Crystal record: YInPt2O7 (Imma)

YInPt2O7 was built from Y2Ir2O7 (Fd-3m) by replacing 50% of the Y by In in an ordered pattern, then replacing Ir by Pt.

Method
Structure relaxed by r2SCAN in our DFT code. Relaxed separately: the hybrid HSE06 (our DFT code) and PBEsol (our DFT code).

Computing times, on virtual CPUs of a shared AMD EPYC server
Method | k-points | One run
r2SCAN (our DFT code) | 6×6×6 | 2.2 min on 2 CPUs
PBEsol (our DFT code) | 6×6×6 | 1.7 min on 1 CPU
r2SCAN+rVV10 (our DFT code) | 6×6×6 | 55 s on 2 CPUs
v2-sregTM (VASP) | 6×6×6 | not given
HSE06 (our DFT code) | 6×6×6 | 75 s on 12 CPUs
HISS (our DFT code) | 6×6×6 | 73 s on 12 CPUs
One run is the wall time to compute the 22-atom cell from scratch, at fixed geometry with those k-points, plus any analysis of its bands, orbitals and charges, which differs between methods.

Spin-orbit coupling is left out of the properties listed below, though the crystal holds Pt.

Properties
Property | r2SCAN | HSE06 | PBEsol
Band gap (eV) | 2.15 | 3.56 | 1.75
Formation energy (eV/atom) | −1.765 | −1.611 | −1.639
Volume per atom (Å³) | 11.69 | 11.54 | 11.59
Bulk modulus (GPa) | 216 | n/a | 211
Harmonic-mean electron mass (m_e) | 1.790 | 1.524 | 1.940
Harmonic-mean hole mass (m_e) | 1.54 | n/a | 1.45

In r2SCAN the gap is indirect; the valence edge is mainly O p and Pt d; the conduction edge is mainly Pt d and O p. The hybrid HISS in our DFT code disagrees on the band gap, giving 4.61 eV.

Stability
At 0 K, PBEsol finds no imaginary vibration at the zone centre.

Structure
{"space_group": "Imma (No. 74)", "abc_angstrom": [7.116, 7.161, 10.093], "angles": [90, 90, 90], "sites": [["O", "4e", 0, 0.25, 0.6328], ["O", "16j", 0.2143, 0.0325, 0.1266], ["O", "4e", 0, 0.75, 0.0893], ["O", "4e", 0, 0.25, 0.3428], ["In", "4d", 0.25, 0.25, 0.75], ["Y", "4b", 0, 0, 0.5], ["Pt", "4c", 0.25, 0.25, 0.25], ["Pt", "4a", 0, 0, 0]]}